Hexagonal IrPb from first principles

This crystal was derived from RhPb (P6/mmm) by replacing Rh by Ir.

How was it computed?
VASP relaxed the cell in r2SCAN, with PBE PAW potentials (Ir, Pb_d), a 450 eV cutoff, Gaussian smearing of 0.1 eV. A copy was also relaxed with PBEsol (VASP), the machine-learned potential SevenNet-l3i5 and TPSS (VASP).

Computing times, on virtual CPUs of a shared Intel Xeon server
Method | k-points | One run
r2SCAN (VASP) | 8×8×8 | not given
r2SCAN (GPAW) | 8×8×8 | 2.1 min on 8 CPUs
PBEsol (VASP) | 8×8×8 | not given
TPSS (VASP) | 8×8×8 | not given
SevenNet-l3i5 | n/a | under 1 s on 1 CPU
One run is the wall time to compute the 6-atom cell from scratch, at fixed geometry with those k-points, plus any analysis of its bands, orbitals and charges, which differs between methods.

A machine-learned potential finds that this structure, once disturbed, distorts and gains at least 22 meV per atom. The density of states is a broadened average over interpolated bands, and can be 20% or more from the value at the Fermi level itself.

Where are the atoms?
data_IrPb
_symmetry_space_group_name_H-M 'P6/mmm'
_symmetry_Int_Tables_number 191
_cell_length_a 5.739
_cell_length_b 5.739
_cell_length_c 4.516
_cell_angle_alpha 90
_cell_angle_beta 90
_cell_angle_gamma 120
loop_
_atom_site_label
_atom_site_fract_x
_atom_site_fract_y
_atom_site_fract_z
Ir1 0 0.5 0
Pb1 0.3333 0.6667 0.5
Pb2 0 0 0

What does the calculation predict?
Formation energy (eV/atom): r2SCAN gives 0.241, PBEsol gives 0.318, SevenNet-l3i5 gives 0.246, TPSS gives 0.352
Volume per atom (Å³): r2SCAN gives 21.47, PBEsol gives 21.10, SevenNet-l3i5 gives 22.12, TPSS gives 21.63
Bulk modulus (GPa): SevenNet-l3i5 gives 118
Density of states at E_F (states/eV per atom): r2SCAN gives 0.33, PBEsol gives 0.38, TPSS gives 0.38
Shear modulus (GPa): SevenNet-l3i5 gives 28
Debye temperature from elasticity (K): SevenNet-l3i5 gives 165
Highest phonon at Γ (cm⁻¹): r2SCAN gives 167, PBEsol gives 171, SevenNet-l3i5 gives 142

It has no band gap in r2SCAN, and the states at the Fermi level are mainly Ir d.

What is known of its stability?
At 0 K, r2SCAN finds it unstable, with imaginary vibration at the zone centre (down to 111i cm⁻¹). In r2SCAN it is unstable against its elements.